Relaxed structures: GaN

Biaxial strain was applied to GaN in the (001) plane. Positive strain is tensile. The atoms and the rest of the lattice relaxed, so that the only stress is the imposed one.

GaN (F-43m), +0.8% biaxial strain in the (001) plane, relaxed in PBEsol (VASP):
{"group": "I-4m2", "cell": {"a": 3.205, "c": 4.457}, "sites": [["Ga", "2a", 0, 0, 0], ["N", "2c", 0, 0.5, 0.25]]}

GaN (F-43m), +1.6% biaxial strain in the (001) plane, relaxed in PBEsol (VASP):
{"group": "I-4m2", "cell": {"a": 3.23, "c": 4.417}, "sites": [["Ga", "2a", 0, 0, 0], ["N", "2c", 0, 0.5, 0.25]]}
